Relaxed structures: WMoS3Se

In a sheet of WMoS3Se, every Mo atom was replaced by Nb or Ta. Each began in the structure of WMoS3Se, and the atoms and the in-plane lattice relaxed within its symmetry.

A sheet of WMoS3Se, relaxed in PBE (VASP):
6
Lattice="3.2179 0 0 0 5.5714 0 0 0 16.2877" pbc="T T F"
Se 0 3.715 6.497
S 1.609 0.927 6.674
W 0 0.01 8.227
Mo 1.609 2.776 8.222
S 1.609 0.926 9.791
S 0 3.718 9.758

A sheet of WMoS3Se, relaxed in rev-vdW-DF2 (CP2K):
6
Lattice="3.2038 0 0 0 5.5485 0 0 0 16.2877" pbc="T T F"
Se 0 3.703 6.485
S 1.602 0.918 6.672
W 0 0.008 8.227
Mo 1.602 2.768 8.222
S 1.602 0.917 9.795
S 0 3.708 9.767

A sheet of WNbS3Se, relaxed in PBE (VASP):
6
Lattice="3.3045 0 0 0 5.7348 0 0 0 16.3224" pbc="T T F"
Se 0 3.851 6.504
S 1.652 0.927 6.72
Nb 1.652 2.872 8.248
W 0 5.734 8.247
S 1.652 0.92 9.784
S 0 3.856 9.768

A sheet of WNbS3Se, relaxed in rev-vdW-DF2 (CP2K):
6
Lattice="3.29 0 0 0 5.712 0 0 0 16.3224" pbc="T T F"
Se 0 3.84 6.489
S 1.645 0.918 6.716
Nb 1.645 2.864 8.248
W 0 5.708 8.247
S 1.645 0.911 9.789
S 0 3.847 9.781

A sheet of WTaS3Se, relaxed in PBE (VASP):
6
Lattice="3.3052 0 0 0 5.7336 0 0 0 16.3224" pbc="T T F"
Se 0 3.847 6.509
S 1.653 0.931 6.713
W 0 0.009 8.244
Ta 1.653 2.863 8.249
S 1.653 0.923 9.79
S 0 3.85 9.766

A sheet of WTaS3Se, relaxed in r2SCAN (VASP):
6
Lattice="3.3022 0 0 0 5.7288 0 0 0 16.3224" pbc="T T F"
Se 0 3.842 6.524
S 1.651 0.932 6.729
W 0 0.003 8.243
Ta 1.651 2.869 8.248
S 1.651 0.923 9.773
S 0 3.843 9.754

A sheet of WTaS3Se, relaxed in rev-vdW-DF2 (CP2K):
6
Lattice="3.2846 0 0 0 5.6958 0 0 0 16.3224" pbc="T T F"
Se 0 3.819 6.501
S 1.642 0.927 6.712
W 0 0.009 8.245
Ta 1.642 2.845 8.251
S 1.642 0.92 9.793
S 0 3.821 9.769
